Relaxed structures: Ga3AlO6

Biaxial strain was applied to Ga3AlO6 in the (010) plane. Positive strain is tensile. Indices refer to the conventional cell of the ordered crystal (Cm). The atoms and the rest of the lattice relaxed, so that the only stress is the imposed one.

Ga3AlO6 (Cm), -0.5% biaxial strain in the (010) plane, relaxed in PBEsol (VASP):
{"group": "Cm", "cell": {"a": 12.088, "b": 3.015, "c": 5.746, "beta": 103.97}, "sites": [["Al", "2a", 0.1595, 0.5, 0.3153], ["Ga", "2a", 0.0936, 0, 0.7987], ["Ga", "2a", 0.3406, 0, 0.6839], ["Ga", "2a", 0.4116, 0.5, 0.2064], ["O", "2a", 0.001, 0.5, 0.2571], ["O", "2a", 0.0038, 0.5, 0.7436], ["O", "2a", 0.1641, 0, 0.1182], ["O", "2a", 0.1711, 0, 0.5539], ["O", "2a", 0.3233, 0.5, 0.4317], ["O", "2a", 0.3313, 0.5, 0.8913]]}

Ga3AlO6 (Cm), -1% biaxial strain in the (010) plane, relaxed in PBEsol (VASP):
{"group": "Cm", "cell": {"a": 12.027, "b": 3.024, "c": 5.717, "beta": 103.97}, "sites": [["Al", "2a", 0.1598, 0.5, 0.3149], ["Ga", "2a", 0.0933, 0, 0.7985], ["Ga", "2a", 0.3403, 0, 0.6845], ["Ga", "2a", 0.4119, 0.5, 0.2066], ["O", "2a", 0.0011, 0.5, 0.2563], ["O", "2a", 0.0038, 0.5, 0.7439], ["O", "2a", 0.1647, 0, 0.1183], ["O", "2a", 0.1708, 0, 0.5531], ["O", "2a", 0.3236, 0.5, 0.4325], ["O", "2a", 0.3306, 0.5, 0.8914]]}

Ga3AlO6 (Cm), -1.5% biaxial strain in the (010) plane, relaxed in PBEsol (VASP):
{"group": "Cm", "cell": {"a": 11.966, "b": 3.033, "c": 5.688, "beta": 103.97}, "sites": [["Al", "2a", 0.1602, 0.5, 0.3144], ["Ga", "2a", 0.093, 0, 0.7983], ["Ga", "2a", 0.34, 0, 0.6851], ["Ga", "2a", 0.4122, 0.5, 0.2068], ["O", "2a", 0.0011, 0.5, 0.2556], ["O", "2a", 0.0038, 0.5, 0.7443], ["O", "2a", 0.1655, 0, 0.1183], ["O", "2a", 0.1705, 0, 0.5524], ["O", "2a", 0.3239, 0.5, 0.4334], ["O", "2a", 0.3298, 0.5, 0.8914]]}

Ga3AlO6 (Cm), -1.5% biaxial strain in the (010) plane, other dimensions held, relaxed in PBEsol (VASP):
{"group": "Cm", "cell": {"a": 11.966, "b": 3.006, "c": 5.688, "beta": 103.97}, "sites": [["Al", "2a", 0.1602, 0.5, 0.3148], ["Ga", "2a", 0.0938, 0, 0.7988], ["Ga", "2a", 0.3401, 0, 0.6848], ["Ga", "2a", 0.4116, 0.5, 0.2063], ["O", "2a", 0.0013, 0.5, 0.2551], ["O", "2a", 0.0036, 0.5, 0.7446], ["O", "2a", 0.1663, 0, 0.1183], ["O", "2a", 0.1703, 0, 0.5518], ["O", "2a", 0.3241, 0.5, 0.4338], ["O", "2a", 0.3287, 0.5, 0.8916]]}
